Relaxed structures: Bi4Te3

In Bi4Te3, a fraction x of the Bi atoms was replaced by As. Every composition used one cell of 14 atoms with 8 of these sites, and the atoms and the lattice relaxed.

Bi4Te3 (C2/m), relaxed in PBEsol (VASP):
{"group": "C2/m", "cell": {"a": 7.67, "b": 4.445, "c": 14.104, "beta": 100.42}, "sites": [["Bi", "4i", 0.1471, 0, 0.4401], ["Bi", "4i", 0.2145, 0.5, 0.1427], ["Te", "2a", 0, 0, 0], ["Te", "4i", 0.0788, 0.5, 0.7344]]}

Bi4Te3 (C2/m), relaxed in SG4 (VASP):
{"group": "C2/m", "cell": {"a": 7.632, "b": 4.422, "c": 14.034, "beta": 100.45}, "sites": [["Bi", "4i", 0.1467, 0, 0.4391], ["Bi", "4i", 0.2146, 0.5, 0.143], ["Te", "2a", 0, 0, 0], ["Te", "4i", 0.078, 0.5, 0.7329]]}

Bi4Te3 (C2/m), relaxed in r2SCAN (VASP):
{"group": "C2/m", "cell": {"a": 7.725, "b": 4.471, "c": 14.833, "beta": 100.03}, "sites": [["Bi", "4i", 0.1481, 0, 0.4438], ["Bi", "4i", 0.2133, 0.5, 0.1384], ["Te", "2a", 0, 0, 0], ["Te", "4i", 0.0817, 0.5, 0.7457]]}

Bi5As3Te6 (Pm), relaxed in SG4 (VASP):
{"group": "Pm", "cell": {"a": 7.392, "b": 4.258, "c": 13.634, "beta": 100.6}, "sites": [["As", "1b", 0.2128, 0.5, 0.1468], ["As", "1b", 0.6326, 0.5, 0.433], ["As", "1b", 0.7892, 0.5, 0.8711], ["Bi", "1a", 0.159, 0, 0.4416], ["Bi", "1a", 0.2751, 0, 0.8516], ["Bi", "1a", 0.7168, 0, 0.1404], ["Bi", "1a", 0.8238, 0, 0.5414], ["Bi", "1b", 0.383, 0.5, 0.5674], ["Te", "1a", 0.0053, 0, 0.0019], ["Te", "1a", 0.4025, 0, 0.2591], ["Te", "1a", 0.6139, 0, 0.7516], ["Te", "1b", 0.0394, 0.5, 0.7301], ["Te", "1b", 0.4994, 0.5, 0.9966], ["Te", "1b", 0.9472, 0.5, 0.2674]]}

Bi3As5Te6 (Pm), relaxed in SG4 (VASP):
{"group": "Pm", "cell": {"a": 7.142, "b": 4.134, "c": 13.356, "beta": 100.32}, "sites": [["As", "1a", 0.1506, 0, 0.4406], ["As", "1a", 0.2847, 0, 0.8498], ["As", "1b", 0.2133, 0.5, 0.1562], ["As", "1b", 0.6407, 0.5, 0.4315], ["As", "1b", 0.7886, 0.5, 0.8716], ["Bi", "1a", 0.7158, 0, 0.1377], ["Bi", "1a", 0.8452, 0, 0.5452], ["Bi", "1b", 0.354, 0.5, 0.5542], ["Te", "1a", 0.014, 0, 0.994], ["Te", "1a", 0.4086, 0, 0.2711], ["Te", "1a", 0.5894, 0, 0.7455], ["Te", "1b", 0.0734, 0.5, 0.7388], ["Te", "1b", 0.4818, 0.5, 0.9859], ["Te", "1b", 0.94, 0.5, 0.2776]]}

BiAs3Te3 (Cm), relaxed in PBEsol (VASP):
{"group": "Cm", "cell": {"a": 7.101, "b": 4.099, "c": 13.244, "beta": 100.09}, "sites": [["As", "2a", 0.1447, 0, 0.43], ["As", "2a", 0.2147, 0.5, 0.1444], ["As", "2a", 0.2875, 0, 0.8689], ["Bi", "2a", 0.3483, 0.5, 0.5457], ["Te", "2a", 0.0013, 0, 0.0018], ["Te", "2a", 0.0835, 0.5, 0.7465], ["Te", "2a", 0.42, 0, 0.2628]]}

BiAs3Te3 (Cm), relaxed in SG4 (VASP):
{"group": "Cm", "cell": {"a": 7.058, "b": 4.074, "c": 13.131, "beta": 100.13}, "sites": [["As", "2a", 0.1436, 0, 0.4278], ["As", "2a", 0.215, 0.5, 0.1449], ["As", "2a", 0.2882, 0, 0.8693], ["Bi", "2a", 0.3482, 0.5, 0.546], ["Te", "2a", 0.0013, 0, 0.0021], ["Te", "2a", 0.0829, 0.5, 0.7455], ["Te", "2a", 0.4207, 0, 0.2645]]}

As4Te3 (C2/m), relaxed in PBEsol (VASP):
{"group": "C2/m", "cell": {"a": 6.905, "b": 3.977, "c": 12.922, "beta": 100.09}, "sites": [["As", "4i", 0.1508, 0, 0.4511], ["As", "4i", 0.2168, 0.5, 0.1463], ["Te", "2a", 0, 0, 0], ["Te", "4i", 0.0752, 0.5, 0.7264]]}

As4Te3 (C2/m), relaxed in SG4 (VASP):
{"group": "C2/m", "cell": {"a": 6.872, "b": 3.95, "c": 12.773, "beta": 100.1}, "sites": [["As", "4i", 0.1508, 0, 0.4503], ["As", "4i", 0.217, 0.5, 0.1471], ["Te", "2a", 0, 0, 0], ["Te", "4i", 0.0748, 0.5, 0.7236]]}

As4Te3 (C2/m), relaxed in r2SCAN (VASP) (doubtful: it relaxed to a cell whose proportions differ from the given one's by over 8%):
{"group": "C2/m", "cell": {"a": 6.879, "b": 3.98, "c": 13.939, "beta": 99.43}, "sites": [["As", "4i", 0.1519, 0, 0.4551], ["As", "4i", 0.2126, 0.5, 0.1376], ["Te", "2a", 0, 0, 0], ["Te", "4i", 0.0819, 0.5, 0.7447]]}
